Relaxed structures: AgGaOS

Films of AgGaOS with (001) faces were cut to different thicknesses. Each has the bulk's composition, and bare surfaces. Indices refer to the conventional cell of the ordered crystal (P21/c). The in-plane lattice was held at the bulk's, and all atoms relaxed.

AgGaOS (P21/c), relaxed in PBEsol:
{"group": "P2_1/c", "cell": {"a": 9.232, "b": 5.336, "c": 5.921, "beta": 100.39}, "sites": [["Ag", "4e", 0.4257, 0.7376, 0.6792], ["Ga", "4e", 0.1044, 0.5835, 0.1931], ["O", "4e", 0.0431, 0.6707, 0.879], ["S", "4e", 0.3179, 0.0661, 0.876]]}

The (001) surface of AgGaOS (P21/c), 5.8 Å film, relaxed in PBEsol:
16
Lattice="9.2305 0 0 0 5.3368 0 0 0 17.4133" pbc="T T F"
S 3.772 0.782 6.178
O 1.093 2.424 6.509
Ag 5.47 4.825 7.122
Ga 0.091 3.626 7.286
Ga 1.987 1.167 7.451
S 7.193 3.249 7.537
Ag 4.655 2.157 7.892
O 0.883 5.07 8.084
O 1.78 1.722 9.329
Ag 7.239 4.635 9.521
S 4.701 3.543 9.876
Ga 0.677 0.289 9.962
Ga 2.573 3.166 10.127
Ag 6.424 1.967 10.291
O 1.57 4.368 10.904
S 8.122 0.673 11.235

The (001) surface of AgGaOS (P21/c), 8.7 Å film, relaxed in PBEsol:
24
Lattice="9.2305 0 0 0 5.3368 0 0 0 20.325" pbc="T T F"
S 3.71 0.795 6.062
O 0.899 2.21 6.604
Ag 5.509 4.942 6.953
Ga 9.227 3.51 7.338
Ga 2.003 1.065 7.463
Ag 4.575 2.289 7.697
S 7.085 3.326 7.652
O 0.911 4.91 8.091
O 1.922 1.507 9.368
S 4.342 3.814 9.567
Ag 6.838 4.764 9.637
Ga 0.656 0.201 9.868
Ga 2.541 2.869 10.457
Ag 5.589 2.096 10.688
S 8.084 1.146 10.758
O 1.274 4.176 10.958
O 2.285 2.242 12.234
Ag 7.852 4.957 12.628
S 5.342 0.658 12.673
Ga 1.193 3.734 12.862
Ga 3.199 0.841 12.987
Ag 6.918 2.273 13.372
O 2.297 4.879 13.721
S 8.716 3.463 14.263

The (001) surface of AgGaOS (P21/c), 11.6 Å film, relaxed in PBEsol:
32
Lattice="9.2305 0 0 0 5.3368 0 0 0 23.2369" pbc="T T F"
S 3.732 0.83 6.079
O 1.058 2.428 6.56
Ag 5.512 4.956 6.973
Ga 0.077 3.67 7.289
Ga 2.041 1.225 7.482
S 7.164 3.348 7.481
Ag 4.604 2.291 7.729
O 0.906 5.101 8.079
O 1.848 1.704 9.385
Ag 7.118 4.716 9.485
S 4.472 3.79 9.598
Ga 0.646 0.342 9.876
Ga 2.628 2.968 10.495
Ag 6.029 2.259 10.612
O 1.392 4.354 10.945
S 8.06 0.947 11.011
S 4.9 0.508 12.226
O 2.337 2.438 12.292
Ag 6.93 4.533 12.624
Ga 1.101 3.824 12.742
Ga 3.083 1.113 13.361
S 8.487 3.002 13.639
Ag 5.842 2.076 13.752
O 1.881 5.088 13.852
O 2.823 1.691 15.157
Ag 8.355 4.501 15.508
Ga 1.688 0.23 15.755
S 5.796 3.444 15.756
Ga 3.652 3.122 15.947
Ag 7.448 1.836 16.264
O 2.67 4.364 16.677
S 9.227 0.626 17.158

The (001) surface of AgGaOS (P21/c), 14.6 Å film, relaxed in PBEsol:
40
Lattice="9.2305 0 0 0 5.3368 0 0 0 26.1486" pbc="T T F"
S 3.743 0.789 6.075
O 1.029 2.314 6.599
Ag 5.533 4.93 6.963
Ga 0.076 3.587 7.311
Ga 2.062 1.138 7.501
S 7.158 3.314 7.518
Ag 4.597 2.274 7.716
O 0.936 5.002 8.094
O 1.91 1.586 9.412
Ag 7.077 4.711 9.508
S 4.427 3.776 9.582
Ga 0.672 0.253 9.883
Ga 2.631 2.887 10.52
Ag 5.966 2.232 10.614
S 8.092 0.994 10.945
O 1.34 4.231 10.956
S 4.957 0.468 12.239
O 2.343 2.364 12.322
Ag 7.136 4.574 12.555
Ga 1.095 3.737 12.768
Ga 3.167 1.069 13.38
Ag 6.356 1.906 13.593
O 1.919 5.033 13.826
S 8.535 3.137 13.91
O 2.922 1.563 15.193
S 5.4 3.663 15.204
Ag 7.526 4.9 15.534
Ga 1.63 0.219 15.629
Ga 3.589 2.921 16.266
S 9.065 1.107 16.567
Ag 6.415 2.043 16.641
O 2.352 4.254 16.737
O 3.325 2.334 18.055
Ag 8.895 4.943 18.433
S 6.334 0.645 18.631
Ga 2.2 3.807 18.648
Ga 4.185 0.919 18.838
Ag 7.959 2.262 19.186
O 3.233 4.983 19.55
S 0.519 3.457 20.074
